Relaxed structures: Sc3ZnO

One point defect at a time was put into Sc3ZnO: O vacancy; N interstitial; C interstitial. The perfect cell has 30 atoms. Its lattice was held, and the atoms relaxed.

Sc3ZnO (P63/m), relaxed in PBEsol:
{"group": "P6_3/m", "cell": {"a": 6.08, "c": 5.093}, "sites": [["O", "2b", 0, 0, 0], ["Sc", "6h", 0.1452, 0.8105, 0.75], ["Zn", "2c", "1/3", "2/3", 0.25]]}

A neutral O vacancy in Sc3ZnO (P63/m), 30-atom cell, relaxed in r2SCAN:
{"group": "R-3", "cell": {"a": 10.624, "c": 15.402}, "sites": [["O", "3b", 0, 0, 0.5], ["O", "6c", 0, 0, 0.1617], ["O", "6c", 0, 0, 0.3312], ["Sc", "18f", 0.0372, 0.8496, 0.9171], ["Sc", "18f", 0.0374, 0.8528, 0.5839], ["Sc", "18f", 0.038, 0.8521, 0.2486], ["Zn", "18f", 0.0004, 0.3342, 0.2507]]}

A neutral O vacancy in Sc3ZnO (P63/m), 30-atom cell, relaxed in PBEsol:
{"group": "R-3", "cell": {"a": 10.531, "c": 15.279}, "sites": [["O", "3b", 0, 0, 0.5], ["O", "6c", 0, 0, 0.1612], ["O", "6c", 0, 0, 0.3309], ["Sc", "18f", 0.034, 0.8503, 0.2479], ["Sc", "18f", 0.0342, 0.8512, 0.5841], ["Sc", "18f", 0.0342, 0.8479, 0.9176], ["Zn", "18f", 0.0001, 0.6672, 0.4161]]}

A neutral N interstitial in Sc3ZnO (P63/m), 30-atom cell, relaxed in r2SCAN:
{"group": "P-1", "cell": {"a": 7.999, "b": 7.999, "c": 7.999, "alpha": 83.23, "beta": 83.23, "gamma": 83.23}, "sites": [["N", "1c", 0, 0.5, 0], ["O", "1a", 0, 0, 0], ["O", "1h", 0.5, 0.5, 0.5], ["O", "2i", 0.1675, 0.1662, 0.1666], ["O", "2i", 0.3317, 0.3316, 0.3377], ["Sc", "2i", 0.0795, 0.7426, 0.92], ["Sc", "2i", 0.0843, 0.2409, 0.4239], ["Sc", "2i", 0.0865, 0.9138, 0.2477], ["Sc", "2i", 0.2409, 0.4204, 0.0855], ["Sc", "2i", 0.2468, 0.5828, 0.4217], ["Sc", "2i", 0.2535, 0.0762, 0.9163], ["Sc", "2i", 0.4167, 0.0823, 0.2527], ["Sc", "2i", 0.4178, 0.2498, 0.5888], ["Sc", "2i", 0.4201, 0.585, 0.7517], ["Zn", "2i", 0.0838, 0.4104, 0.7381], ["Zn", "2i", 0.2515, 0.915, 0.5835], ["Zn", "2i", 0.418, 0.7492, 0.0845]]}

A neutral N interstitial in Sc3ZnO (P63/m), 30-atom cell, relaxed in PBEsol:
{"group": "P-1", "cell": {"a": 7.931, "b": 7.931, "c": 7.931, "alpha": 83.19, "beta": 83.19, "gamma": 83.19}, "sites": [["N", "1b", 0, 0, 0.5], ["O", "1a", 0, 0, 0], ["O", "1h", 0.5, 0.5, 0.5], ["O", "2i", 0.167, 0.1678, 0.1656], ["O", "2i", 0.3377, 0.3316, 0.3318], ["Sc", "2i", 0.0808, 0.9205, 0.2568], ["Sc", "2i", 0.0829, 0.7465, 0.9237], ["Sc", "2i", 0.0854, 0.2417, 0.4198], ["Sc", "2i", 0.2471, 0.087, 0.9137], ["Sc", "2i", 0.2484, 0.5802, 0.415], ["Sc", "2i", 0.2535, 0.4165, 0.0824], ["Sc", "2i", 0.4112, 0.5826, 0.7497], ["Sc", "2i", 0.422, 0.2473, 0.5825], ["Sc", "2i", 0.4237, 0.0847, 0.2408], ["Zn", "2i", 0.0844, 0.4179, 0.7491], ["Zn", "2i", 0.2612, 0.916, 0.5889], ["Zn", "2i", 0.4165, 0.7486, 0.0848]]}

A neutral C interstitial in Sc3ZnO (P63/m), 30-atom cell, relaxed in r2SCAN:
{"group": "P-1", "cell": {"a": 7.999, "b": 7.999, "c": 7.999, "alpha": 83.23, "beta": 83.23, "gamma": 83.23}, "sites": [["C", "1c", 0, 0.5, 0], ["O", "1a", 0, 0, 0], ["O", "1h", 0.5, 0.5, 0.5], ["O", "2i", 0.1692, 0.1638, 0.1687], ["O", "2i", 0.3315, 0.331, 0.3407], ["Sc", "2i", 0.0818, 0.7477, 0.9126], ["Sc", "2i", 0.0865, 0.2376, 0.4268], ["Sc", "2i", 0.0915, 0.9106, 0.246], ["Sc", "2i", 0.2445, 0.581, 0.4274], ["Sc", "2i", 0.2451, 0.4193, 0.0883], ["Sc", "2i", 0.2507, 0.0814, 0.9142], ["Sc", "2i", 0.4201, 0.084, 0.2497], ["Sc", "2i", 0.4214, 0.5818, 0.7518], ["Sc", "2i", 0.4216, 0.2483, 0.5881], ["Zn", "2i", 0.0817, 0.413, 0.7447], ["Zn", "2i", 0.2517, 0.9148, 0.5829], ["Zn", "2i", 0.4182, 0.7502, 0.0844]]}

A neutral C interstitial in Sc3ZnO (P63/m), 30-atom cell, relaxed in PBEsol:
{"group": "P-1", "cell": {"a": 7.931, "b": 7.931, "c": 7.931, "alpha": 83.19, "beta": 83.19, "gamma": 83.19}, "sites": [["C", "1b", 0, 0, 0.5], ["O", "1a", 0, 0, 0], ["O", "1h", 0.5, 0.5, 0.5], ["O", "2i", 0.169, 0.1694, 0.1636], ["O", "2i", 0.3412, 0.3314, 0.331], ["Sc", "2i", 0.0852, 0.7499, 0.9178], ["Sc", "2i", 0.0887, 0.2461, 0.4191], ["Sc", "2i", 0.0889, 0.9176, 0.2513], ["Sc", "2i", 0.2451, 0.0927, 0.9101], ["Sc", "2i", 0.2477, 0.5786, 0.4188], ["Sc", "2i", 0.2498, 0.4203, 0.0845], ["Sc", "2i", 0.4122, 0.578, 0.7515], ["Sc", "2i", 0.427, 0.0872, 0.2366], ["Sc", "2i", 0.4283, 0.2446, 0.5802], ["Zn", "2i", 0.0842, 0.4181, 0.7503], ["Zn", "2i", 0.2536, 0.9186, 0.5859], ["Zn", "2i", 0.4172, 0.7482, 0.0852]]}
